Relaxed structures: In4GaP2As3

Films of In4GaP2As3 with (100) faces were cut to different thicknesses. Each has the bulk's composition, and bare surfaces. Indices refer to the conventional cell of the ordered crystal (C2). On the tetragonal axes of the simpler crystal in which P and As aren't told apart, (100) is of the type {100}. The in-plane lattice was held at the bulk's, and all atoms relaxed.

In4GaP2As3 (C2), relaxed in r2SCAN+D3(BJ)-ATM:
{"group": "C2", "cell": {"a": 13.18, "b": 5.916, "c": 9.336, "beta": 134.85}, "sites": [["As", "2a", 0, 0.6002, 0], ["As", "4c", 0.1899, 0.5833, 0.7821], ["Ga", "2b", 0, 0.3359, 0.5], ["In", "4c", 0.0972, 0.8571, 0.8907], ["In", "4c", 0.2052, 0.351, 0.3119], ["P", "4c", 0.0956, 0.1156, 0.4053]]}

The (100) surface of In4GaP2As3 (C2), 4.7 Å film, relaxed in r2SCAN:
10
Lattice="9.3706 0 0 0 5.9379 0 0 0 16.8357" pbc="T T F"
As 8.142 1.614 6.35
In 1.263 1.005 7.381
In 6.468 5.546 7.356
P 7.449 3.171 7.895
As 4.664 1.09 8.418
Ga 9.35 4.442 8.418
P 1.88 3.171 8.94
In 8.066 1.005 9.455
In 2.861 5.546 9.48
As 1.187 1.614 10.485

The (100) surface of In4GaP2As3 (C2), 4.7 Å film, relaxed in PBEsol:
10
Lattice="9.3407 0 0 0 5.9111 0 0 0 16.8357" pbc="T T F"
As 8.532 1.366 6.409
In 6.401 5.447 6.822
P 7.701 3.224 7.454
In 1.822 1.269 7.579
As 4.649 0.77 8.418
Ga 9.32 4.697 8.418
In 7.477 1.269 9.257
P 1.598 3.224 9.382
In 2.898 5.447 10.014
As 0.767 1.366 10.427

The (100) surface of In4GaP2As3 (C2), 9.3 Å film, relaxed in r2SCAN:
20
Lattice="9.3706 0 0 0 5.9379 0 0 0 21.507" pbc="T T F"
In 5.655 3.802 6.396
As 0.145 1.346 6.803
P 8.179 3.244 7.473
As 4.681 0.625 7.999
In 2.412 1.997 7.97
Ga 9.34 5.208 8.484
In 6.614 2.071 9.205
P 1.807 3.993 9.443
In 3.847 5.361 10.247
As 8.395 0.558 10.385
As 5.598 3.527 11.122
In 0.776 2.392 11.26
P 2.815 1.024 12.064
In 7.379 5.04 12.302
Ga 4.653 2.239 13.023
As 9.312 3.594 13.508
In 2.211 4.966 13.537
P 5.814 0.275 14.034
As 4.478 4.315 14.704
In 8.338 0.833 15.111

The (100) surface of In4GaP2As3 (C2), 9.3 Å film, relaxed in PBEsol:
20
Lattice="9.3407 0 0 0 5.9111 0 0 0 21.507" pbc="T T F"
In 5.43 3.778 6.739
As 0.135 1.342 6.81
P 8.128 3.229 7.438
As 4.675 0.627 8.023
In 2.394 1.986 7.994
Ga 9.295 5.175 8.455
In 6.628 2.061 9.227
P 1.795 3.992 9.441
In 3.825 5.348 10.267
As 8.393 0.541 10.385
As 5.555 3.496 11.122
In 0.782 2.393 11.24
P 2.813 1.036 12.066
In 7.32 5.016 12.28
Ga 4.653 2.219 13.052
As 9.274 3.583 13.484
In 2.214 4.941 13.513
P 5.821 0.273 14.069
As 4.473 4.297 14.697
In 8.519 0.822 14.768

The (100) surface of In4GaP2As3 (C2), 14.0 Å film, relaxed in r2SCAN:
30
Lattice="9.3706 0 0 0 5.9379 0 0 0 26.1783" pbc="T T F"
In 5.587 3.748 6.458
As 0.1 1.284 6.769
P 8.131 3.176 7.476
In 2.416 1.919 7.864
As 4.728 0.63 8.04
Ga 9.311 5.117 8.427
In 6.618 2.1 9.331
P 1.825 3.916 9.333
In 3.817 5.278 10.208
As 8.423 0.48 10.328
In 0.928 2.209 11.117
As 5.541 3.576 11.271
P 2.907 0.834 12.104
In 7.347 5.156 12.34
Ga 4.643 2.147 13.089
As 9.329 3.624 13.089
In 1.939 5.156 13.839
P 6.38 0.834 14.075
As 3.745 3.576 14.908
In 8.359 2.209 15.061
As 0.864 0.48 15.85
In 5.47 5.278 15.97
In 2.669 2.1 16.847
P 7.461 3.916 16.845
Ga 9.347 5.117 17.751
As 4.559 0.63 18.138
In 6.871 1.919 18.315
P 1.155 3.176 18.702
As 9.186 1.284 19.41
In 3.699 3.748 19.72

The (100) surface of In4GaP2As3 (C2), 14.0 Å film, relaxed in PBEsol:
30
Lattice="9.3407 0 0 0 5.9111 0 0 0 26.1783" pbc="T T F"
As 0.09 1.277 6.793
In 5.412 3.726 6.759
P 8.084 3.155 7.466
In 2.397 1.902 7.904
As 4.724 0.634 8.06
Ga 9.269 5.088 8.419
P 1.811 3.911 9.347
In 6.622 2.093 9.365
In 3.805 5.257 10.218
As 8.408 0.463 10.343
In 0.926 2.203 11.11
As 5.526 3.563 11.283
P 2.895 0.837 12.097
In 7.321 5.138 12.359
Ga 4.628 2.135 13.089
As 9.299 3.603 13.089
In 1.936 5.138 13.819
P 6.362 0.837 14.082
As 3.731 3.563 14.896
In 8.331 2.203 15.069
As 0.848 0.463 15.835
In 5.452 5.257 15.96
In 2.635 2.093 16.813
P 7.446 3.911 16.832
Ga 9.329 5.088 17.759
As 4.532 0.634 18.118
In 6.859 1.902 18.275
P 1.173 3.155 18.712
As 9.167 1.277 19.385
In 3.844 3.726 19.42

The (100) surface of In4GaP2As3 (C2), 18.7 Å film, relaxed in r2SCAN:
40
Lattice="9.3706 0 0 0 5.9379 0 0 0 30.8496" pbc="T T F"
In 5.569 3.739 6.456
As 0.101 1.268 6.736
P 8.128 3.16 7.449
In 2.413 1.887 7.848
As 4.713 0.584 8.054
Ga 9.316 5.102 8.4
In 6.614 2.069 9.3
P 1.822 3.886 9.312
In 3.797 5.238 10.228
As 8.439 0.475 10.297
In 0.931 2.214 11.125
As 5.542 3.53 11.249
P 2.865 0.788 12.123
In 7.375 5.108 12.273
Ga 4.62 2.088 13.05
As 9.354 3.627 13.115
P 6.389 0.776 13.997
In 1.917 5.194 13.963
As 3.762 3.538 14.856
In 8.328 2.138 15.007
In 5.623 5.107 15.842
As 0.819 0.569 15.993
In 2.664 2.225 16.886
P 7.562 3.745 16.852
As 4.597 0.658 17.734
Ga 9.331 5.057 17.8
In 6.576 2.139 18.576
P 1.715 3.757 18.727
As 8.409 0.561 19.601
In 3.649 5.183 19.725
In 0.784 2.269 20.622
As 5.512 3.444 20.552
P 2.758 0.917 21.537
In 7.336 5.038 21.55
Ga 4.635 2.133 22.45
As 9.238 3.553 22.796
In 2.168 4.856 23.002
P 5.823 0.192 23.4
As 4.479 4.237 24.113
In 8.382 0.77 24.393

The (100) surface of In4GaP2As3 (C2), 18.7 Å film, relaxed in PBEsol:
40
Lattice="9.3407 0 0 0 5.9111 0 0 0 30.8496" pbc="T T F"
As 0.091 1.262 6.768
In 5.397 3.713 6.761
P 8.081 3.14 7.446
In 2.395 1.871 7.893
As 4.709 0.586 8.086
Ga 9.275 5.072 8.399
In 6.617 2.063 9.341
P 1.81 3.881 9.33
As 8.426 0.462 10.318
In 3.783 5.217 10.25
In 0.931 2.21 11.125
As 5.525 3.515 11.27
P 2.85 0.788 12.129
In 7.348 5.09 12.296
Ga 4.603 2.076 13.061
As 9.327 3.61 13.119
P 6.366 0.776 14.011
In 1.912 5.175 13.962
As 3.747 3.522 14.861
In 8.302 2.128 15.007
In 5.605 5.083 15.843
As 0.819 0.567 15.989
P 7.54 3.732 16.839
In 2.653 2.219 16.887
As 4.579 0.654 17.73
Ga 9.304 5.031 17.789
In 6.558 2.134 18.553
P 1.715 3.743 18.721
As 8.382 0.56 19.58
In 3.635 5.165 19.725
As 5.48 3.417 20.531
In 0.783 2.262 20.599
P 2.755 0.925 21.519
In 7.289 5.019 21.509
Ga 4.631 2.117 22.45
As 9.198 3.542 22.763
In 2.17 4.826 22.956
P 5.826 0.184 23.404
In 8.509 0.757 24.088
As 4.475 4.217 24.081

The (100) surface of In4GaP2As3 (C2), 18.7 Å film, relaxed in r2SCAN+D3(BJ)-ATM:
40
Lattice="9.3439 0 0 0 5.9128 0 0 0 30.8496" pbc="T T F"
In 5.54 3.738 6.478
As 0.097 1.26 6.761
P 8.1 3.15 7.477
In 2.408 1.873 7.87
As 4.707 0.578 8.08
Ga 9.289 5.081 8.422
In 6.599 2.061 9.327
P 1.82 3.871 9.33
In 3.789 5.216 10.248
As 8.418 0.47 10.319
In 0.929 2.206 11.136
As 5.527 3.514 11.267
P 2.857 0.786 12.133
In 7.355 5.084 12.291
Ga 4.606 2.079 13.059
As 9.331 3.61 13.125
P 6.369 0.774 14.004
In 1.913 5.173 13.968
As 3.75 3.522 14.858
In 8.304 2.127 15.009
In 5.607 5.083 15.841
As 0.817 0.565 15.991
P 7.542 3.731 16.845
In 2.654 2.217 16.882
As 4.58 0.653 17.725
Ga 9.305 5.035 17.79
In 6.556 2.128 18.559
P 1.711 3.743 18.717
As 8.384 0.557 19.582
In 3.638 5.163 19.714
As 5.493 3.426 20.531
In 0.778 2.259 20.601
P 2.747 0.914 21.519
In 7.312 5.017 21.522
Ga 4.622 2.125 22.428
As 9.204 3.534 22.769
In 2.159 4.83 22.98
P 5.811 0.194 23.372
As 4.47 4.216 24.089
In 8.371 0.782 24.372
